Relaxed structures: Ga2Al3

One point defect at a time was put into Ga2Al3: Al-on-Ga antisite; H interstitial. The perfect cell has 35 atoms. Its lattice was held, and the atoms relaxed.

A neutral Al-on-Ga antisite in Ga2Al3 (Immm), 35-atom cell, relaxed in PBEsol (GPAW):
35
Lattice="-4.341 -2.0635 -7.0231 -4.341 -2.0635 7.0231 -2.894 8.2541 0" pbc="T T T"
Al -4.337 -2.059 -5.625
Ga -5.788 0 -4.241
Ga -5.786 4.118 -4.236
Ga -7.248 -2.059 -2.779
Ga -7.244 2.062 -2.785
Ga -4.328 2.059 -2.779
Ga -7.226 6.192 -2.785
Ga -4.337 6.174 -2.783
Al -8.694 -0.004 -1.398
Al -5.788 0 -1.402
Al -2.882 0.004 -1.398
Al -8.683 4.136 -1.391
Al -5.787 4.119 -1.391
Al -2.886 4.119 -1.395
Al -7.232 -2.062 0.004
Al -10.133 2.066 0.001
Al -7.241 2.062 0.001
Al -4.344 2.062 0.004
Al -1.447 2.064 -0.013
Al -7.229 6.192 0.001
Al -4.337 6.188 0.001
Al -8.688 -0.003 1.39
Al -5.788 0 1.38
Al -2.888 0.003 1.39
Al -8.68 4.126 1.402
Al -5.79 4.128 1.402
Al -2.898 4.123 1.398
Ga -7.226 -2.049 2.787
Ga -4.352 -2.046 2.789
Ga -7.224 2.046 2.789
Ga -4.35 2.049 2.787
Ga -4.343 6.2 2.787
Al -5.788 0 4.221
Ga -5.792 4.143 4.24
Al -4.349 -2.055 5.628

A neutral H interstitial in Ga2Al3 (Immm), 35-atom cell, relaxed in PBEsol (GPAW):
36
Lattice="-4.341 -2.0635 -7.0231 -4.341 -2.0635 7.0231 -2.894 8.2541 0" pbc="T T T"
Al -4.375 -2.077 -5.576
Ga -5.772 0.032 -4.231
Ga -5.797 4.171 -4.208
Ga -4.306 2.122 -2.786
Ga -7.247 2.15 -2.763
Ga -4.37 6.232 -2.761
Ga -7.223 -2.029 -2.724
Ga -4.359 -2.021 -2.727
Al -5.789 0.125 -1.452
Al -2.918 0.014 -1.36
Al -5.751 4.126 -1.371
Al -2.88 4.157 -1.358
Al -8.66 0.029 -1.348
Al -8.686 4.167 -1.342
Al -7.373 -2.124 0.039
H -5.789 -1.073 0.039
Al -10.105 2.082 0.039
Al -7.227 2.09 0.039
Al -4.346 2.081 0.039
Al -1.503 2.074 0.039
Al -7.109 6.126 0.039
Al -4.305 6.191 0.039
Al -8.66 0.029 1.425
Al -2.918 0.014 1.437
Al -5.751 4.126 1.449
Al -8.686 4.167 1.419
Al -2.88 4.157 1.435
Al -5.789 0.125 1.53
Ga -7.223 -2.029 2.801
Ga -4.359 -2.021 2.805
Ga -7.247 2.15 2.841
Ga -4.37 6.232 2.838
Ga -4.306 2.122 2.864
Ga -5.772 0.032 4.309
Ga -5.797 4.171 4.286
Al -4.375 -2.077 5.653
